Relaxed structures: LaIrZn11

One point defect at a time was put into LaIrZn11: Ir-on-Zn antisite (next to 10 Zn); Zn vacancy (next to 1 Ir, 1 La and 12 Zn); O interstitial. The perfect cell has 26 atoms. Its lattice was held, and the atoms relaxed.

LaIrZn11 (P-1), relaxed in r2SCAN:
{"group": "P-1", "cell": {"a": 5.082, "b": 6.825, "c": 6.85, "alpha": 82.13, "beta": 68.23, "gamma": 68.34}, "sites": [["Ir", "1c", 0, 0.5, 0], ["La", "1a", 0, 0, 0], ["Zn", "1b", 0, 0, 0.5], ["Zn", "1e", 0.5, 0.5, 0], ["Zn", "1f", 0.5, 0, 0.5], ["Zn", "2i", 0.0184, 0.359, 0.6469], ["Zn", "2i", 0.2703, 0.2267, 0.2287], ["Zn", "2i", 0.336, 0.6412, 0.6473], ["Zn", "2i", 0.4991, 0.2268, 0.7711]]}

LaIrZn11 (P-1), relaxed in PBEsol:
{"group": "P-1", "cell": {"a": 5.059, "b": 6.771, "c": 6.809, "alpha": 82.09, "beta": 68.19, "gamma": 68.27}, "sites": [["Ir", "1c", 0, 0.5, 0], ["La", "1a", 0, 0, 0], ["Zn", "1b", 0, 0, 0.5], ["Zn", "1e", 0.5, 0.5, 0], ["Zn", "1f", 0.5, 0, 0.5], ["Zn", "2i", 0.017, 0.3583, 0.6477], ["Zn", "2i", 0.2734, 0.2239, 0.2264], ["Zn", "2i", 0.3365, 0.6419, 0.6481], ["Zn", "2i", 0.4998, 0.2239, 0.7735]]}

A neutral Ir-on-Zn antisite (next to 10 Zn) in LaIrZn11 (P-1), 26-atom cell, relaxed in r2SCAN:
26
Lattice="-2.559 0 -6.3452 -2.5409 6.3612 -0.0016 7.6045 0 -6.3386" pbc="T T T"
La 5.035 0.03 -12.677
Zn 4.997 2.251 -10.44
Zn 2.403 4.123 -10.397
Zn 1.239 0.02 -9.516
Ir 3.784 0 -9.513
Zn 3.789 6.341 -9.511
Zn 2.624 2.239 -8.63
Zn 0.03 4.11 -8.588
Zn -0.016 1.448 -7.765
Zn 5.057 1.477 -7.822
Zn -2.571 4.869 -7.818
Zn 2.519 4.918 -7.785
La -0.007 6.331 -6.351
Ir -1.289 3.181 -6.344
Zn 1.275 3.19 -6.337
Zn 3.793 3.181 -6.341
Zn 6.312 3.171 -6.346
Zn 5.067 1.444 -4.897
Zn -0.006 1.492 -4.87
Zn -2.561 4.913 -4.924
Zn 2.529 4.884 -4.86
Zn 2.494 2.229 -4.072
Zn -0.158 4.106 -4.107
Ir 1.261 0 -3.171
Zn -2.512 4.132 -2.272
Zn 0.14 2.255 -2.237

A neutral Ir-on-Zn antisite (next to 10 Zn) in LaIrZn11 (P-1), 26-atom cell, relaxed in PBEsol:
26
Lattice="-2.5478 0 -6.2917 -2.5297 6.3218 -0.0016 7.571 0 -6.2851" pbc="T T T"
Zn 4.982 2.232 -10.356
Zn 2.398 4.102 -10.313
Ir 3.767 0 -9.433
Zn 3.771 6.305 -9.429
Zn 2.607 2.22 -8.554
Zn 0.023 4.09 -8.511
Zn -0.011 1.418 -7.682
Zn 5.036 1.451 -7.732
Zn -2.56 4.858 -7.734
Zn 2.51 4.906 -7.697
La -2.556 0.032 -6.286
Ir -1.283 3.161 -6.291
Zn 1.271 3.167 -6.286
Zn 3.776 3.161 -6.288
Zn 6.282 3.155 -6.289
La -0.01 6.29 -6.296
Zn 5.043 1.416 -4.878
Zn -2.555 4.903 -4.899
Zn -0.006 1.464 -4.848
Zn 2.517 4.87 -4.843
Zn -0.15 4.085 -4.074
Zn 2.484 2.211 -4.042
Ir 1.256 0 -3.144
Zn 3.782 0.017 -3.146
Zn 0.132 2.237 -2.216
Zn -2.502 4.111 -2.248

A neutral Zn vacancy (next to 1 Ir, 1 La and 12 Zn) in LaIrZn11 (P-1), 26-atom cell, relaxed in r2SCAN:
25
Lattice="-2.559 0 -6.3452 -2.5409 6.3612 -0.0016 7.6045 0 -6.3386" pbc="T T T"
La 4.999 0.058 -12.59
Zn 2.641 1.597 -11.099
Zn 2.412 4.122 -10.369
Zn 6.292 0.026 -9.55
Ir 1.205 6.313 -9.478
Zn 2.632 2.238 -8.611
Zn 0.023 4.094 -8.589
Zn 5.058 1.515 -7.926
Zn -0.053 1.407 -7.775
Zn 2.527 4.886 -7.781
Zn -2.565 4.951 -7.78
Zn -1.285 3.184 -6.367
Zn 1.272 3.159 -6.379
La 2.582 0.002 -6.337
Zn 3.822 3.151 -6.348
Zn -2.558 4.908 -4.97
Zn 0.008 1.478 -4.916
Zn 2.528 4.837 -4.868
Zn -0.121 4.068 -4.092
Zn 2.397 2.226 -4.042
Ir -1.301 6.3 -3.213
Zn 1.246 6.359 -3.197
Zn 0.106 2.216 -2.302
Zn -2.488 4.204 -2.219
Zn -1.258 3.158 -0.043

A neutral Zn vacancy (next to 1 Ir, 1 La and 12 Zn) in LaIrZn11 (P-1), 26-atom cell, relaxed in PBEsol:
25
Lattice="-2.5478 0 -6.2917 -2.5297 6.3218 -0.0016 7.571 0 -6.2851" pbc="T T T"
La 4.988 0.05 -12.493
Zn 2.598 1.539 -11.049
Zn 2.42 4.096 -10.298
Zn 6.261 0.044 -9.473
Ir 1.205 6.269 -9.404
Zn 2.637 2.217 -8.551
Zn 0.025 4.076 -8.519
Zn 5.038 1.475 -7.809
Zn -0.046 1.396 -7.697
Zn -2.553 4.927 -7.696
Zn 2.52 4.881 -7.695
La 2.558 0.002 -6.287
Zn 1.264 3.144 -6.326
Zn 3.799 3.135 -6.296
Zn -1.28 3.164 -6.304
Zn 0.011 1.461 -4.885
Zn 2.514 4.835 -4.854
Zn -2.551 4.895 -4.929
Zn -0.121 4.056 -4.054
Zn 2.408 2.205 -4.021
Ir -1.301 6.272 -3.169
Zn 1.238 6.317 -3.169
Zn 0.092 2.205 -2.266
Zn -2.482 4.155 -2.217
Zn -1.252 3.14 -0.024

A neutral O interstitial in LaIrZn11 (P-1), 26-atom cell, relaxed in r2SCAN:
27
Lattice="-2.559 0 -6.3452 -2.5409 6.3612 -0.0016 7.6045 0 -6.3386" pbc="T T T"
Zn 4.948 2.274 -10.469
Zn 2.513 4.178 -10.452
Ir 3.802 0 -9.513
Zn -1.27 6.298 -9.457
Zn 2.549 2.183 -8.575
Zn 0.114 4.087 -8.559
Zn 5.05 1.587 -7.895
Zn 2.544 4.811 -7.874
Zn 0 1.397 -7.717
Zn -2.573 4.922 -7.749
La 7.489 0.034 -6.362
O 5.08 0 -6.339
Zn 1.292 3.137 -6.333
Zn -1.271 3.181 -6.345
Zn 3.81 3.18 -6.341
La 0.131 6.327 -6.32
Zn -2.543 4.964 -4.972
Zn 0.03 1.439 -4.94
Zn 5.077 1.55 -4.808
Zn 2.571 4.775 -4.788
Zn -0.167 4.1 -4.052
Zn 2.499 2.182 -4.028
Ir 1.279 0 -3.171
Zn -1.272 0.063 -3.231
Zn 0.182 2.261 -2.292
Zn -2.483 4.179 -2.316
Zn -1.276 3.224 -0.012

A neutral O interstitial in LaIrZn11 (P-1), 26-atom cell, relaxed in PBEsol:
27
Lattice="-2.5478 0 -6.2917 -2.5297 6.3218 -0.0016 7.571 0 -6.2851" pbc="T T T"
Zn 4.947 2.254 -10.388
Zn 2.502 4.153 -10.371
Ir 3.784 0 -9.433
Zn -1.266 6.267 -9.382
Zn 2.537 2.17 -8.496
Zn 0.092 4.068 -8.48
Zn 5.038 1.582 -7.831
Zn 2.534 4.773 -7.813
Zn -2.558 4.913 -7.663
Zn -0.003 1.37 -7.633
La 7.449 0.031 -6.307
Zn 1.282 3.121 -6.281
Zn -3.814 3.201 -6.301
Zn -1.266 3.161 -6.291
Zn 3.794 3.161 -6.288
La 0.139 6.291 -6.269
O 2.529 6.321 -6.289
Zn 0.026 1.409 -4.92
Zn -2.529 4.952 -4.949
Zn 5.053 1.549 -4.763
Zn 2.549 4.74 -4.745
Zn 2.479 2.169 -3.998
Zn -0.149 4.082 -4.026
Zn -1.266 0.055 -3.2
Ir 1.273 0 -3.144
Zn 0.165 2.239 -2.265
Zn -2.463 4.152 -2.292
